Relaxed structures: ZnMoF6

Films of ZnMoF6 with (11-20) faces were cut to different thicknesses. Each has the bulk's composition, and bare surfaces. The in-plane lattice was held at the bulk's, and all atoms relaxed.

ZnMoF6 (R-3), spin-polarized, relaxed in PBEsol:
{"group": "R-3", "cell": {"a": 5.18, "c": 14.023}, "sites": [["F", "18f", 0.0099, 0.6197, 0.2499], ["Mo", "3b", 0, 0, 0.5], ["Zn", "3a", 0, 0, 0]]}

ZnMoF6 (R-3), spin-polarized, relaxed in r2SCAN+rVV10:
{"group": "R-3", "cell": {"a": 4.956, "c": 14.122}, "sites": [["F", "18f", 0.0081, 0.6486, 0.2498], ["Mo", "3b", 0, 0, 0.5], ["Zn", "3a", 0, 0, 0]]}

The (11-20) surface of ZnMoF6 (R-3), 5.2 Å film, spin-polarized, relaxed in r2SCAN:
16
Lattice="7.5178 -0.0854 0 -0.5784 5.5079 0 0 0 17.6634" pbc="T T F"
F 0.271 3.872 6.204
F 2.152 2.451 7.072
F 5.771 2.609 7.108
Zn 3.984 2.579 7.646
Mo 0.339 3.163 7.897
F 1.303 5.069 8.173
F 3.85 4.378 8.416
F 7.346 1.277 8.53
F 3.642 1.349 9.133
F 6.559 3.756 9.247
F 1.589 3.15 9.49
Mo 2.552 5.056 9.767
Zn 7.003 0.047 10.018
F 5.216 0.017 10.556
F 1.317 0.261 10.591
F 2.621 4.347 11.459

The (11-20) surface of ZnMoF6 (R-3), 5.2 Å film, spin-polarized, relaxed in PBEsol:
16
Lattice="7.5912 -0.0004 0 -0.5216 5.5246 0 0 0 17.6634" pbc="T T F"
F 0.289 3.846 6.221
F 2.215 2.492 7.077
F 5.815 2.652 7.108
Zn 4.051 2.623 7.646
Mo 0.416 3.183 7.92
F 1.358 5.088 8.153
F 3.916 4.428 8.436
F -0.112 1.404 8.547
F 3.647 1.358 9.117
F 6.688 3.859 9.228
F 1.655 3.198 9.51
Mo 2.597 5.104 9.744
Zn 7.075 0.139 10.018
F 5.311 0.11 10.555
F 1.32 0.27 10.586
F 2.724 4.441 11.443

The (11-20) surface of ZnMoF6 (R-3), 5.2 Å film, spin-polarized, relaxed in r2SCAN+rVV10:
16
Lattice="7.407 -0.1822 0 -0.6413 5.469 0 0 0 17.6634" pbc="T T F"
F 0.254 3.869 6.194
F 2.073 2.386 7.065
F 5.66 2.526 7.069
Zn 3.887 2.527 7.662
Mo 0.274 3.127 7.876
F 1.225 5.032 8.193
F 3.765 4.332 8.414
F 7.169 1.128 8.482
F 3.621 1.333 9.181
F 6.384 3.599 9.249
F 1.517 3.08 9.47
Mo 2.468 4.985 9.787
Zn 6.903 -0.066 10.001
F 5.13 -0.064 10.595
F 1.31 0.257 10.598
F 2.488 4.243 11.469

The (11-20) surface of ZnMoF6 (R-3), 7.8 Å film, spin-polarized, relaxed in r2SCAN:
24
Lattice="7.5178 -0.0854 0 -0.5784 5.5079 0 0 0 20.2537" pbc="T T F"
F 6.04 2.434 6.513
F 1.534 2.048 6.812
F 0.602 4.49 6.965
Mo -0.111 2.941 7.688
Zn 2.86 2.556 8.096
F 3.541 4.316 8.511
F 6.971 1.222 8.704
F 6.289 3.997 8.824
F 4.194 1.53 8.904
F 1.251 3.062 9.141
F 1.918 0.276 9.449
Zn 0 0 10.127
Mo 3.759 -0.043 10.127
F 5.022 5.146 10.805
F 5.689 2.361 11.113
F 2.745 3.892 11.35
F 0.651 1.426 11.43
F -0.031 4.201 11.55
F 3.398 1.107 11.743
Zn 4.08 2.866 12.157
Mo 7.05 2.482 12.565
F 6.337 0.933 13.288
F 5.405 3.374 13.442
F 0.899 2.988 13.741

The (11-20) surface of ZnMoF6 (R-3), 7.8 Å film, spin-polarized, relaxed in PBEsol:
24
Lattice="7.5912 -0.0004 0 -0.5216 5.5246 0 0 0 20.2537" pbc="T T F"
F 6.266 2.546 6.465
F 1.625 2.059 6.819
F 0.735 4.495 6.968
Mo -0.003 2.961 7.687
Zn 2.942 2.621 8.099
F 3.642 4.357 8.522
F 7.097 1.347 8.694
F 6.453 4.115 8.782
F 4.245 1.515 8.853
F 1.329 3.069 9.159
F 1.932 0.259 9.495
Zn 0 0 10.127
Mo 3.796 0 10.127
F 5.138 5.266 10.758
F 5.74 2.455 11.094
F 2.825 4.009 11.401
F 0.617 1.41 11.472
F -0.028 4.177 11.56
F 3.427 1.167 11.732
Zn 4.128 2.904 12.155
Mo 7.072 2.564 12.567
F 6.334 1.029 13.286
F 5.445 3.465 13.435
F 0.803 2.979 13.789

The (11-20) surface of ZnMoF6 (R-3), 7.8 Å film, spin-polarized, relaxed in r2SCAN+rVV10:
24
Lattice="7.407 -0.1822 0 -0.6413 5.469 0 0 0 20.2537" pbc="T T F"
F 5.734 2.21 6.558
F 1.305 2.032 6.9
F 0.324 4.467 6.956
Mo -0.335 2.917 7.704
Zn 2.57 2.325 8.345
F 3.298 4.126 8.549
F 6.757 1.066 8.722
F 5.981 3.895 8.831
F 4.156 1.512 8.964
F 0.954 3.131 9.195
F 1.885 0.434 9.325
Mo 3.703 -0.091 10.127
Zn 0 0 10.127
F 4.881 4.853 10.929
F 5.811 2.156 11.059
F 2.61 3.775 11.29
F 0.785 1.391 11.423
F 0.009 4.22 11.532
F 3.468 1.16 11.705
Zn 4.196 2.962 11.909
Mo 7.101 2.369 12.549
F 6.441 0.82 13.298
F 5.46 3.255 13.353
F 1.032 3.077 13.696

The (11-20) surface of ZnMoF6 (R-3), 10.4 Å film, spin-polarized, relaxed in r2SCAN:
32
Lattice="7.5178 -0.0854 0 -0.5784 5.5079 0 0 0 22.844" pbc="T T F"
F 5.936 2.563 6.574
F 1.561 2.146 6.718
F 0.517 4.557 7.105
Mo -0.123 2.915 7.707
Zn 2.892 2.576 8.005
F 3.543 4.352 8.517
F 7.014 1.078 8.579
F 4.159 1.53 8.905
F 6.238 3.784 9.034
F 1.303 2.946 9.121
F 1.929 0.175 9.501
Zn 6.911 5.361 10.046
Mo 3.184 5.451 10.12
F 4.989 5.395 10.775
F 2.88 3.83 11.233
F 0.186 1.596 11.281
F 3.283 1.115 11.563
F 0.011 4.39 11.611
F 5.421 2.739 12.069
Mo 7.225 2.683 12.724
Zn 3.498 2.773 12.798
F 1.541 2.536 13.343
F 1.589 5.273 13.723
F 4.171 4.35 13.81
F 6.828 1.095 13.939
F 3.974 1.548 14.265
F 6.866 3.782 14.327
Zn 0.578 0.135 14.839
Mo 3.015 5.305 15.137
F 2.374 3.663 15.739
F 1.909 0.565 16.126
F 5.051 0.063 16.27

The (11-20) surface of ZnMoF6 (R-3), 10.4 Å film, spin-polarized, relaxed in PBEsol:
32
Lattice="7.5912 -0.0004 0 -0.5216 5.5246 0 0 0 22.844" pbc="T T F"
F 6.248 2.583 6.399
F 1.631 2.124 6.773
F 0.655 4.553 7.006
Mo -0.03 2.958 7.642
Zn 2.911 2.551 8.147
F 7.12 1.261 8.535
F 3.617 4.312 8.525
F 6.395 4.011 8.824
F 4.251 1.477 8.863
F 1.279 3.039 9.137
F 1.949 0.246 9.502
Zn 7.044 5.518 10.034
Mo 3.283 5.464 10.122
F 5.128 5.387 10.713
F 0.137 1.604 11.27
F 2.952 3.881 11.275
F 3.397 1.158 11.574
F 0.061 4.406 11.569
F 5.477 2.899 12.131
Mo 7.321 2.822 12.722
Zn 3.561 2.769 12.81
F 1.586 2.516 13.342
F 1.734 5.248 13.707
F 6.875 1.285 13.981
F 4.209 4.275 14.02
F 4.006 1.501 14.309
F 6.987 3.974 14.319
Zn 0.623 0.211 14.697
Mo 3.043 5.329 15.202
F 2.359 3.733 15.838
F 1.904 0.638 16.071
F 4.878 0.179 16.445

The (11-20) surface of ZnMoF6 (R-3), 10.4 Å film, spin-polarized, relaxed in r2SCAN+rVV10:
32
Lattice="7.407 -0.1822 0 -0.6413 5.469 0 0 0 22.844" pbc="T T F"
F 1.441 2.137 6.737
F 5.64 2.457 6.702
F 0.357 4.539 7.125
Mo -0.236 2.892 7.757
Zn 2.81 2.509 8.003
F 3.44 4.309 8.502
F 6.826 0.943 8.608
F 4.076 1.518 8.965
F 1.223 2.923 9.122
F 6.047 3.632 9.132
F 1.88 0.17 9.457
Zn 6.724 5.233 10.087
Mo 3.051 5.363 10.122
F 4.827 5.299 10.854
F 2.753 3.715 11.193
F 0.225 1.615 11.269
F 3.158 1.028 11.575
F -0.011 4.397 11.651
F 5.322 2.631 11.99
Mo -0.31 2.75 12.722
Zn 3.424 2.697 12.757
F 1.503 2.473 13.387
F 4.101 4.298 13.712
F 1.518 5.19 13.722
F 6.714 0.943 13.879
F 3.964 1.519 14.236
F 6.709 3.622 14.342
Zn 0.573 0.134 14.841
Mo 2.978 5.22 15.087
F 2.384 3.573 15.719
F 5.149 0.004 16.142
F 1.942 0.506 16.107

The (11-20) surface of ZnMoF6 (R-3), 13.0 Å film, spin-polarized, relaxed in r2SCAN:
40
Lattice="7.5178 -0.0854 0 -0.5784 5.5079 0 0 0 25.4343" pbc="T T F"
F 5.938 2.563 6.534
F 1.566 2.155 6.726
F 0.519 4.57 7.071
Mo -0.134 2.935 7.678
Zn 2.879 2.605 8.029
F 3.514 4.41 8.461
F 6.977 1.112 8.571
F 4.115 1.584 8.998
F 6.214 3.826 8.978
F 1.264 2.963 9.113
F 1.9 0.172 9.501
Zn 6.875 5.381 10.026
Mo 3.155 5.43 10.117
F 4.965 5.372 10.769
F 2.896 3.727 11.099
F 0.235 1.517 11.325
F 0.019 4.266 11.533
F 3.208 0.943 11.666
F 5.336 2.67 12.06
Zn 3.47 2.711 12.717
Mo -0.289 2.754 12.717
F 1.603 2.753 13.374
F 3.731 4.48 13.768
F 6.92 1.156 13.901
F 6.704 3.906 14.109
F 4.044 1.696 14.335
F 1.974 0.05 14.666
Mo 3.784 -0.007 15.317
Zn 0.065 0.041 15.408
F 5.039 5.251 15.933
F 5.675 2.459 16.322
F 2.825 3.839 16.437
F 0.726 1.597 16.456
F -0.037 4.311 16.863
F 3.425 1.012 16.974
Zn 4.06 2.817 17.406
Mo 7.074 2.488 17.756
F 6.42 0.853 18.363
F 5.374 3.267 18.708
F 1.001 2.86 18.9

The (11-20) surface of ZnMoF6 (R-3), 13.0 Å film, spin-polarized, relaxed in PBEsol:
40
Lattice="7.5912 -0.0004 0 -0.5216 5.5246 0 0 0 25.4343" pbc="T T F"
F 6.26 2.531 6.351
F 1.639 2.125 6.798
F 0.623 4.543 6.979
Mo -0.054 2.944 7.616
Zn 2.89 2.639 8.177
F 3.574 4.425 8.438
F 7.082 1.264 8.543
F 6.348 4.005 8.771
F 4.197 1.591 8.99
F 1.22 3.06 9.134
F 1.911 0.249 9.513
Zn 7.01 5.486 10.008
Mo 3.252 5.473 10.114
F 5.108 5.384 10.694
F 2.994 3.753 11.068
F 0.205 1.502 11.33
F 0.025 4.26 11.491
F 3.327 1.013 11.68
F 5.459 2.778 12.123
Mo -0.261 2.762 12.717
Zn 3.535 2.762 12.717
F 1.611 2.747 13.311
F 3.743 4.512 13.754
F 7.044 1.264 13.943
F 6.864 4.022 14.105
F 4.075 1.771 14.367
F 1.961 0.14 14.74
Mo 3.817 0.051 15.32
Zn 0.059 0.038 15.427
F 5.159 5.275 15.921
F 5.85 2.464 16.3
F 2.872 3.934 16.445
F 0.722 1.52 16.664
F -0.012 4.26 16.891
F 3.496 1.1 16.996
Zn 4.179 2.885 17.258
Mo 7.124 2.581 17.818
F 6.446 0.982 18.455
F 5.43 3.399 18.636
F 0.809 2.994 19.083

The (11-20) surface of ZnMoF6 (R-3), 13.0 Å film, spin-polarized, relaxed in r2SCAN+rVV10:
40
Lattice="7.407 -0.1822 0 -0.6413 5.469 0 0 0 25.4343" pbc="T T F"
F 5.606 2.457 6.716
F 1.431 2.154 6.779
F 0.327 4.556 7.13
Mo -0.268 2.909 7.763
Zn 2.784 2.535 8.065
F 3.401 4.362 8.496
F 6.778 0.965 8.625
F 4.021 1.566 9.088
F 1.167 2.939 9.146
F 6.004 3.661 9.121
F 1.85 0.173 9.493
Zn 6.681 5.246 10.091
Mo 3.017 5.346 10.161
F 4.798 5.281 10.887
F 2.765 3.621 11.101
F 0.273 1.547 11.317
F 0.013 4.29 11.599
F 3.081 0.861 11.716
F 5.223 2.568 11.991
Zn 3.383 2.643 12.717
Mo -0.321 2.735 12.717
F 1.543 2.719 13.444
F 3.685 4.426 13.718
F 6.753 0.997 13.836
F 6.492 3.74 14.118
F 4.001 1.666 14.333
F 1.968 0.006 14.547
Mo 3.749 -0.059 15.274
Zn 0.085 0.041 15.344
F 4.916 5.114 15.942
F 0.762 1.626 16.313
F 5.599 2.348 16.288
F 2.744 3.721 16.346
F -0.012 4.322 16.809
F 3.364 0.925 16.938
Zn 3.982 2.752 17.37
Mo 7.034 2.377 17.672
F 6.439 0.731 18.304
F 1.16 2.83 18.718
F 5.335 3.133 18.655
